Relaxed structures: CdSiAs2

In CdSiAs2, one Si atom in 8 was replaced by Pd or Ag. All runs used one cell of 32 atoms, in which the atoms and the lattice relaxed.

Pd substituting for Si in CdSiAs2 (I-42d), 1 in 8, relaxed in r2SCAN:
{"group": "I-4", "cell": {"a": 8.388, "c": 21.902}, "sites": [["As", "8g", 0.0168, 0.2329, 0.9393], ["As", "8g", 0.0194, 0.7305, 0.6879], ["As", "8g", 0.0219, 0.7342, 0.1865], ["As", "8g", 0.0227, 0.2278, 0.4364], ["Cd", "4e", 0, 0, 0.2482], ["Cd", "4f", 0, 0.5, 0.0035], ["Cd", "8g", 0.2496, 0.7496, 0.375], ["Pd", "2c", 0, 0.5, 0.25], ["Si", "2a", 0, 0, 0], ["Si", "2b", 0, 0, 0.5], ["Si", "2d", 0, 0.5, 0.75], ["Si", "8g", 0.2446, 0.2509, 0.8751]]}

Pd substituting for Si in CdSiAs2 (I-42d), 1 in 8, relaxed in PBEsol:
{"group": "I-4", "cell": {"a": 8.322, "c": 21.952}, "sites": [["As", "8g", 0.0162, 0.2349, 0.9394], ["As", "8g", 0.0181, 0.7324, 0.1862], ["As", "8g", 0.0188, 0.733, 0.6884], ["As", "8g", 0.0203, 0.2293, 0.4363], ["Cd", "4e", 0, 0, 0.2469], ["Cd", "4f", 0, 0.5, 0.0036], ["Cd", "8g", 0.2482, 0.251, 0.6247], ["Pd", "2c", 0, 0.5, 0.25], ["Si", "2a", 0, 0, 0], ["Si", "2b", 0, 0, 0.5], ["Si", "2d", 0, 0.5, 0.75], ["Si", "8g", 0.2454, 0.2497, 0.8749]]}

Pd substituting for Si in CdSiAs2 (I-42d), 1 in 8, relaxed in r2SCAN+rVV10:
{"group": "I-4", "cell": {"a": 8.367, "c": 21.737}, "sites": [["As", "8g", 0.0166, 0.2332, 0.9393], ["As", "8g", 0.0185, 0.7304, 0.6877], ["As", "8g", 0.022, 0.7353, 0.1871], ["As", "8g", 0.0228, 0.228, 0.4362], ["Cd", "4e", 0, 0, 0.2489], ["Cd", "4f", 0, 0.5, 0.0036], ["Cd", "8g", 0.2485, 0.2506, 0.125], ["Pd", "2c", 0, 0.5, 0.25], ["Si", "2a", 0, 0, 0], ["Si", "2b", 0, 0, 0.5], ["Si", "2d", 0, 0.5, 0.75], ["Si", "8g", 0.2443, 0.2509, 0.8748]]}

Ag substituting for Si in CdSiAs2 (I-42d), 1 in 8, relaxed in r2SCAN:
{"group": "I-4", "cell": {"a": 8.339, "c": 22.347}, "sites": [["Ag", "2c", 0, 0.5, 0.25], ["As", "8g", 0.0167, 0.2374, 0.9418], ["As", "8g", 0.0198, 0.7387, 0.1809], ["As", "8g", 0.0214, 0.7313, 0.6882], ["As", "8g", 0.0219, 0.2251, 0.4358], ["Cd", "4e", 0, 0, 0.2468], ["Cd", "4f", 0, 0.5, 0.0073], ["Cd", "8g", 0.2451, 0.2538, 0.6238], ["Si", "2a", 0, 0, 0], ["Si", "2b", 0, 0, 0.5], ["Si", "2d", 0, 0.5, 0.75], ["Si", "8g", 0.2416, 0.2513, 0.8768]]}

Ag substituting for Si in CdSiAs2 (I-42d), 1 in 8, relaxed in PBEsol:
{"group": "I-4", "cell": {"a": 8.282, "c": 22.327}, "sites": [["Ag", "2c", 0, 0.5, 0.25], ["As", "8g", 0.0165, 0.2392, 0.9419], ["As", "8g", 0.0166, 0.7378, 0.1815], ["As", "8g", 0.0197, 0.2264, 0.4354], ["As", "8g", 0.0204, 0.7333, 0.6885], ["Cd", "4e", 0, 0, 0.2463], ["Cd", "4f", 0, 0.5, 0.0076], ["Cd", "8g", 0.244, 0.2554, 0.6237], ["Si", "2a", 0, 0, 0], ["Si", "2b", 0, 0, 0.5], ["Si", "2d", 0, 0.5, 0.75], ["Si", "8g", 0.2423, 0.2503, 0.8764]]}

Ag substituting for Si in CdSiAs2 (I-42d), 1 in 8, relaxed in r2SCAN+rVV10:
{"group": "I-4", "cell": {"a": 8.308, "c": 22.235}, "sites": [["Ag", "2c", 0, 0.5, 0.25], ["As", "8g", 0.0165, 0.2379, 0.9419], ["As", "8g", 0.0191, 0.7387, 0.181], ["As", "8g", 0.0213, 0.7316, 0.6883], ["As", "8g", 0.0217, 0.2251, 0.4356], ["Cd", "4e", 0, 0, 0.2468], ["Cd", "4f", 0, 0.5, 0.0076], ["Cd", "8g", 0.2448, 0.2539, 0.6238], ["Si", "2a", 0, 0, 0], ["Si", "2b", 0, 0, 0.5], ["Si", "2d", 0, 0.5, 0.75], ["Si", "8g", 0.2416, 0.2512, 0.8767]]}
